Relaxed structures: BiSb3Se3Te3

Sheets with different numbers of (100) layers were taken from layered BiSb3Se3Te3, stacked as in the bulk. Indices refer to the conventional cell of the ordered crystal (Cm). Each sheet stands free in vacuum, and its atoms and in-plane lattice relaxed.

BiSb3Se3Te3 (Cm), relaxed in PBE+D3(BJ) (VASP):
{"group": "Cm", "cell": {"a": 19.611, "b": 4.178, "c": 7.234, "beta": 97.31}, "sites": [["Bi", "2a", 0.4068, 0.5, 0.2966], ["Sb", "2a", 0.0893, 0.5, 0.1975], ["Sb", "2a", 0.0944, 0, 0.6989], ["Sb", "2a", 0.4054, 0, 0.8083], ["Se", "2a", 0, 0, 0.996], ["Se", "2a", 0.3257, 0, 0.0971], ["Se", "2a", 0.4994, 0, 0.5025], ["Te", "2a", 0.1814, 0, 0.3895], ["Te", "2a", 0.1823, 0.5, 0.9014], ["Te", "2a", 0.3154, 0.5, 0.6121]]}

A sheet of BiSb3Se3Te3 (Cm), 1 layer, relaxed in PBE+D3(BJ) (VASP):
10
Lattice="7.1971 0 0 0 4.1536 0 0 0 20.1337" pbc="T T F"
Te 4.879 0 6.46
Se 1.124 2.077 6.69
Sb 6.054 2.077 8.22
Bi 2.375 0 8.254
Se 7.182 0 10.098
Se 3.601 2.077 10.098
Sb 4.788 0 11.916
Sb 1.198 2.077 11.858
Te 2.386 0 13.643
Te 5.997 2.077 13.657

A sheet of BiSb3Se3Te3 (Cm), 2 layers, relaxed in PBE+D3(BJ) (VASP):
20
Lattice="7.2104 0 0 0 4.1644 0 0 0 29.8561" pbc="T T F"
Te 4.892 0 6.43
Se 1.136 2.082 6.666
Bi 2.388 0 8.225
Sb 6.067 2.082 8.182
Se 7.191 0 10.055
Se 3.625 2.082 10.063
Sb 1.205 2.082 11.784
Sb 4.807 0 11.898
Te 2.36 0 13.594
Te 6.051 2.082 13.616
Te 3.629 2.082 16.241
Se 7.094 0 16.441
Sb 4.819 0 17.997
Bi 1.123 2.082 18.022
Se 2.362 0 19.846
Se 5.945 2.082 19.866
Sb 7.163 0 21.619
Sb 3.551 2.082 21.669
Te 4.759 0 23.404
Te 1.144 2.082 23.394
